Relaxed structures: Ba3Al2Si2

Biaxial strain was applied to Ba3Al2Si2 in the (010) plane. Positive strain is tensile. The atoms and the rest of the lattice relaxed, so that the only stress is the imposed one.

Ba3Al2Si2 (Immm), relaxed in PBEsol (VASP):
{"group": "Immm", "cell": {"a": 4.26, "b": 5.004, "c": 19.839}, "sites": [["Al", "4j", 0, 0.5, 0.4344], ["Ba", "2d", 0, 0.5, 0], ["Ba", "4i", 0, 0, 0.3141], ["Si", "4i", 0, 0, 0.1339]]}

Ba3Al2Si2 (Immm), relaxed in PBE+D3 (CP2K):
{"group": "Immm", "cell": {"a": 4.274, "b": 5.074, "c": 19.914}, "sites": [["Al", "4j", 0, 0.5, 0.4344], ["Ba", "2d", 0, 0.5, 0], ["Ba", "4i", 0, 0, 0.3145], ["Si", "4i", 0, 0, 0.1336]]}

Ba3Al2Si2 (Immm), +1% biaxial strain in the (010) plane, relaxed in PBEsol (VASP):
{"group": "Immm", "cell": {"a": 4.302, "b": 4.973, "c": 20.04}, "sites": [["Al", "4j", 0, 0.5, 0.4347], ["Ba", "2d", 0, 0.5, 0], ["Ba", "4i", 0, 0, 0.3147], ["Si", "4i", 0, 0, 0.1329]]}

Ba3Al2Si2 (Immm), +1% biaxial strain in the (010) plane, relaxed in PBE+D3 (CP2K):
{"group": "Immm", "cell": {"a": 4.318, "b": 5.045, "c": 20.109}, "sites": [["Al", "4j", 0, 0.5, 0.4347], ["Ba", "2d", 0, 0.5, 0], ["Ba", "4i", 0, 0, 0.3151], ["Si", "4i", 0, 0, 0.1327]]}

Ba3Al2Si2 (Immm), +2% biaxial strain in the (010) plane, relaxed in PBEsol (VASP):
{"group": "Immm", "cell": {"a": 4.345, "b": 4.944, "c": 20.238}, "sites": [["Al", "4i", 0, 0, 0.065], ["Ba", "2c", 0, 0, 0.5], ["Ba", "4j", 0, 0.5, 0.1845], ["Si", "4j", 0, 0.5, 0.3681]]}

Ba3Al2Si2 (Immm), +2% biaxial strain in the (010) plane, relaxed in PBE+D3 (CP2K):
{"group": "Immm", "cell": {"a": 4.361, "b": 5.018, "c": 20.309}, "sites": [["Al", "4i", 0, 0, 0.065], ["Ba", "2c", 0, 0, 0.5], ["Ba", "4j", 0, 0.5, 0.1842], ["Si", "4j", 0, 0.5, 0.3683]]}

Ba3Al2Si2 (Immm), +3% biaxial strain in the (010) plane, relaxed in PBEsol (VASP):
{"group": "Immm", "cell": {"a": 4.387, "b": 4.917, "c": 20.437}, "sites": [["Al", "4j", 0, 0.5, 0.4354], ["Ba", "2d", 0, 0.5, 0], ["Ba", "4i", 0, 0, 0.3164], ["Si", "4i", 0, 0, 0.1308]]}

Ba3Al2Si2 (Immm), +3% biaxial strain in the (010) plane, relaxed in PBE+D3 (CP2K):
{"group": "Immm", "cell": {"a": 4.403, "b": 4.991, "c": 20.508}, "sites": [["Al", "4j", 0, 0.5, 0.4354], ["Ba", "2d", 0, 0.5, 0], ["Ba", "4i", 0, 0, 0.3167], ["Si", "4i", 0, 0, 0.1306]]}

Ba3Al2Si2 (Immm), +3% biaxial strain in the (010) plane, other dimensions held, relaxed in PBEsol (VASP):
{"group": "Immm", "cell": {"a": 4.387, "b": 5.004, "c": 20.437}, "sites": [["Al", "4i", 0, 0, 0.0646], ["Ba", "2c", 0, 0, 0.5], ["Ba", "4j", 0, 0.5, 0.1829], ["Si", "4j", 0, 0.5, 0.369]]}

Ba3Al2Si2 (Immm), +3% biaxial strain in the (010) plane, other dimensions held, relaxed in PBE+D3 (CP2K):
{"group": "Immm", "cell": {"a": 4.403, "b": 5.074, "c": 20.508}, "sites": [["Al", "4j", 0, 0.5, 0.4354], ["Ba", "2d", 0, 0.5, 0], ["Ba", "4i", 0, 0, 0.3172], ["Si", "4i", 0, 0, 0.1308]]}
